Relaxed structures: GaAlNP

In GaAlNP, every Ga atom was replaced by As or Sb. Each began in the structure of GaAlNP, and the atoms and the lattice relaxed within its symmetry.

GaAlNP (P2221), relaxed in r2SCAN:
{"group": "P222_1", "cell": {"a": 4.932, "b": 4.94, "c": 4.969}, "sites": [["Al", "2a", 0.1928, 0, 0.5], ["Ga", "2b", 0.2119, 0.5, 0], ["N", "2c", 0, 0.2388, 0.25], ["P", "2d", 0.5, 0.2417, 0.75]]}

GaAlNP (P2221), relaxed in PBEsol:
{"group": "P222_1", "cell": {"a": 4.929, "b": 4.93, "c": 4.965}, "sites": [["Al", "2a", 0.1907, 0, 0.5], ["Ga", "2b", 0.211, 0.5, 0], ["N", "2c", 0, 0.2407, 0.25], ["P", "2d", 0.5, 0.2407, 0.75]]}

AsAlNP (P2221), unstable to distortion according to a learned potential, relaxed in PBEsol:
{"group": "P222_1", "cell": {"a": 4.615, "b": 5.33, "c": 5.243}, "sites": [["Al", "2a", 0.1967, 0, 0.5], ["As", "2b", 0.1541, 0.5, 0], ["N", "2c", 0, 0.1751, 0.25], ["P", "2d", 0.5, 0.2714, 0.75]]}

SbAlNP (P2221), unstable to distortion according to a learned potential, relaxed in PBEsol:
{"group": "P222_1", "cell": {"a": 5.008, "b": 5.583, "c": 5.216}, "sites": [["Al", "2a", 0.19, 0, 0.5], ["N", "2c", 0, 0.1619, 0.25], ["P", "2d", 0.5, 0.2406, 0.75], ["Sb", "2b", 0.1651, 0.5, 0]]}

SbAlNP (P2221), held on the lattice of GaAlNP, relaxed in r2SCAN:
{"group": "P222_1", "cell": {"a": 4.932, "b": 4.941, "c": 4.969}, "sites": [["Al", "2a", 0.2133, 0, 0.5], ["N", "2c", 0, 0.1472, 0.25], ["P", "2d", 0.5, 0.2572, 0.75], ["Sb", "2b", 0.1501, 0.5, 0]]}

SbAlNP (P2221), held on the lattice of GaAlNP, relaxed in PBEsol:
{"group": "P222_1", "cell": {"a": 4.929, "b": 4.93, "c": 4.965}, "sites": [["Al", "2a", 0.2165, 0, 0.5], ["N", "2c", 0, 0.1468, 0.25], ["P", "2d", 0.5, 0.2614, 0.75], ["Sb", "2b", 0.1469, 0.5, 0]]}
